Relaxed structures: Ba2Cu4SnSb3

One point defect at a time was put into Ba2Cu4SnSb3: Ba vacancy; B interstitial. The perfect cell has 30 atoms. Its lattice was held, and the atoms relaxed.

Ba2Cu4SnSb3 (P-4m2), relaxed in r2SCAN:
{"group": "P-4m2", "cell": {"a": 4.648, "c": 10.884}, "sites": [["Ba", "2g", 0, 0.5, 0.762], ["Cu", "1a", 0, 0, 0], ["Cu", "1b", 0.5, 0.5, 0], ["Cu", "2g", 0, 0.5, 0.3695], ["Sb", "1d", 0, 0, 0.5], ["Sb", "2g", 0, 0.5, 0.125], ["Sn", "1c", 0.5, 0.5, 0.5]]}

Ba2Cu4SnSb3 (P-4m2), relaxed in PBEsol:
{"group": "P-4m2", "cell": {"a": 4.595, "c": 10.717}, "sites": [["Ba", "2g", 0, 0.5, 0.7617], ["Cu", "1a", 0, 0, 0], ["Cu", "1b", 0.5, 0.5, 0], ["Cu", "2g", 0, 0.5, 0.3689], ["Sb", "1d", 0, 0, 0.5], ["Sb", "2g", 0, 0.5, 0.1248], ["Sn", "1c", 0.5, 0.5, 0.5]]}

Ba2Cu4SnSb3 (P-4m2), relaxed in r2SCAN+D3(BJ)-ATM:
{"group": "P-4m2", "cell": {"a": 4.622, "c": 10.828}, "sites": [["Ba", "2g", 0, 0.5, 0.7616], ["Cu", "1a", 0, 0, 0], ["Cu", "1b", 0.5, 0.5, 0], ["Cu", "2g", 0, 0.5, 0.3691], ["Sb", "1d", 0, 0, 0.5], ["Sb", "2g", 0, 0.5, 0.1252], ["Sn", "1c", 0.5, 0.5, 0.5]]}

A neutral Ba vacancy in Ba2Cu4SnSb3 (P-4m2), 30-atom cell, relaxed in r2SCAN:
29
Lattice="4.6484 4.6484 0 -4.6484 9.2967 0 0 0 10.8841" pbc="T T T"
Cu -2.324 6.973 0.028
Cu 0 9.297 0.024
Cu -0.039 0.143 0.058
Cu 2.194 2.365 0.05
Cu 0.039 4.506 0.058
Cu 2.455 6.932 0.05
Sb -2.287 4.609 1.368
Sb 2.324 4.648 1.399
Sb -2.362 9.336 1.368
Ba 0.014 6.953 2.579
Ba -0.014 11.64 2.579
Cu 2.324 4.648 4.012
Cu -2.328 4.671 4.013
Cu -2.32 9.274 4.013
Sb 0.001 0.011 5.399
Sn 2.269 2.316 5.352
Sb -0.001 4.637 5.399
Sn 2.38 6.981 5.352
Sn -2.324 6.973 5.455
Sb 0 9.297 5.453
Cu 0 2.324 6.834
Cu 0.025 6.951 6.864
Cu -0.025 11.643 6.864
Ba 2.324 4.648 8.255
Ba -2.328 4.657 8.3
Ba -2.32 9.288 8.3
Sb 0 2.324 9.463
Sb 0.029 6.947 9.567
Sb -0.029 11.646 9.567

A neutral Ba vacancy in Ba2Cu4SnSb3 (P-4m2), 30-atom cell, relaxed in PBEsol:
29
Lattice="4.5946 4.5946 0 -4.5946 9.1891 0 0 0 10.717" pbc="T T T"
Cu -0.043 0.089 0.034
Cu 2.215 2.342 0.03
Cu 0.043 4.506 0.034
Cu 2.379 6.847 0.03
Cu -2.297 6.892 0.029
Cu 0 9.189 0.026
Sb -2.255 4.55 1.343
Sb -2.339 9.234 1.343
Sb 2.297 4.595 1.383
Ba 0.01 6.877 2.549
Ba -0.01 11.502 2.549
Cu -2.308 4.622 3.946
Cu -2.286 9.162 3.946
Cu 2.297 4.595 3.955
Sb 0.002 0.009 5.317
Sn 2.254 2.288 5.28
Sb -0.002 4.586 5.317
Sn 2.34 6.901 5.28
Sn -2.297 6.892 5.38
Sb 0 9.189 5.373
Cu 0 2.297 6.745
Cu 0.026 6.871 6.768
Cu -0.026 11.507 6.768
Ba 2.297 4.595 8.125
Ba -2.297 4.598 8.171
Ba -2.297 9.185 8.171
Sb 0 2.297 9.34
Sb 0.021 6.873 9.413
Sb -0.021 11.506 9.413

A neutral Ba vacancy in Ba2Cu4SnSb3 (P-4m2), 30-atom cell, relaxed in r2SCAN+D3(BJ)-ATM:
29
Lattice="4.6219 4.6219 0 -4.6219 9.2438 0 0 0 10.8277" pbc="T T T"
Cu 2.188 2.354 0.048
Cu -2.311 6.933 0.028
Cu 2.433 6.89 0.048
Cu 0 9.244 0.025
Cu -0.041 0.134 0.056
Cu 0.041 4.488 0.056
Sb -2.27 4.579 1.363
Sb 2.311 4.622 1.399
Sb -2.352 9.287 1.363
Ba 0.012 6.916 2.57
Ba -0.012 11.572 2.57
Cu -2.315 4.645 3.988
Cu 2.311 4.622 3.99
Cu -2.307 9.221 3.988
Sn 2.257 2.303 5.324
Sn 2.365 6.941 5.324
Sb 0.001 0.012 5.368
Sb -0.001 4.609 5.368
Sn -2.311 6.933 5.429
Sb 0 9.244 5.425
Cu 0 2.311 6.804
Cu 0.027 6.911 6.834
Cu -0.027 11.577 6.834
Ba 2.311 4.622 8.207
Ba -2.315 4.63 8.253
Ba -2.307 9.236 8.253
Sb 0 2.311 9.416
Sb 0.028 6.908 9.515
Sb -0.028 11.58 9.515

A neutral B interstitial in Ba2Cu4SnSb3 (P-4m2), 30-atom cell, relaxed in r2SCAN:
31
Lattice="4.6484 4.6484 0 -4.6484 9.2967 0 0 0 10.8841" pbc="T T T"
Cu -0.141 4.432 0.044
B 1.263 5.837 0.044
Cu 2.643 7.217 0.044
Cu -4.471 9.158 0.024
Cu -2.188 11.422 0.025
Cu -2.448 7.034 0.063
Cu -0.064 9.399 0.063
Sb 2.436 4.482 1.357
Sb -2.294 9.255 1.501
Sb 2.28 9.37 1.457
Ba 0.029 6.95 2.643
Ba 0.023 2.272 2.689
Ba 0.036 11.576 2.713
Cu -2.291 4.606 4.094
Cu 2.323 4.63 4.055
Cu -2.279 9.242 4.115
Sb 0.029 4.603 5.486
Sn -2.267 6.917 5.506
Sn 2.352 6.926 5.486
Sb 0.041 9.235 5.507
Sn -2.305 11.603 5.465
Sb 0.014 13.911 5.465
Cu 0.032 2.282 6.878
Cu 0.057 6.897 6.917
Cu 0.02 11.591 6.857
Ba 2.377 4.602 8.328
Ba 2.346 9.245 8.283
Ba -2.294 9.258 8.259
Sb 0.148 2.205 9.514
Sb 0.034 11.576 9.471
Sb -0.092 7.009 9.615

A neutral B interstitial in Ba2Cu4SnSb3 (P-4m2), 30-atom cell, relaxed in PBEsol:
31
Lattice="4.5946 4.5946 0 -4.5946 9.1891 0 0 0 10.717" pbc="T T T"
Cu -0.164 4.357 0.043
B 1.225 5.746 0.043
Cu 2.599 7.12 0.043
Cu -4.408 9.055 0.025
Cu -2.162 11.283 0.026
Cu -2.427 6.953 0.061
Cu -0.06 9.302 0.062
Sb 2.44 4.418 1.335
Sb 2.238 9.27 1.432
Sb -2.258 9.143 1.488
Ba 0.026 2.252 2.646
Ba 0.039 6.856 2.592
Ba 0.036 11.445 2.685
Cu -2.262 4.551 4.024
Cu 2.303 4.577 3.973
Cu -2.25 9.137 4.056
Sb 0.034 4.554 5.402
Sn -2.236 6.836 5.42
Sn 2.325 6.845 5.402
Sb 0.047 9.128 5.422
Sb -4.582 9.162 5.382
Sn -2.279 11.473 5.383
Cu 0.022 11.46 6.747
Cu 0.03 2.258 6.78
Cu 0.056 6.824 6.831
Ba -2.264 9.151 8.119
Ba -2.268 4.546 8.157
Ba 2.336 4.559 8.211
Sb 0.028 11.452 9.315
Sb 0.155 2.164 9.371
Sb -0.102 6.961 9.468

A neutral B interstitial in Ba2Cu4SnSb3 (P-4m2), 30-atom cell, relaxed in r2SCAN+D3(BJ)-ATM:
31
Lattice="4.6219 4.6219 0 -4.6219 9.2438 0 0 0 10.8277" pbc="T T T"
Cu -0.142 4.405 0.044
B 1.257 5.805 0.044
Cu 2.632 7.179 0.044
Cu -4.449 9.103 0.025
Cu -2.172 11.361 0.026
Cu -2.43 6.998 0.062
Cu -0.067 9.342 0.062
Sb 2.425 4.454 1.355
Sb -2.283 9.205 1.498
Sb 2.264 9.321 1.451
Ba 0.03 6.91 2.631
Ba 0.02 2.261 2.676
Ba 0.035 11.511 2.703
Cu 2.31 4.604 4.026
Cu -2.278 4.578 4.068
Cu -2.267 9.189 4.092
Sn -2.293 11.538 5.437
Sb 0.012 13.833 5.437
Sb 0.03 4.577 5.457
Sn -2.254 6.877 5.478
Sn 2.338 6.886 5.457
Sb 0.042 9.182 5.478
Cu 0.031 2.269 6.847
Cu 0.019 11.524 6.823
Cu 0.056 6.858 6.889
Ba -2.281 9.204 8.212
Ba 2.335 9.189 8.239
Ba 2.362 4.578 8.284
Sb 0.036 11.508 9.417
Sb 0.152 2.189 9.464
Sb -0.094 6.972 9.56
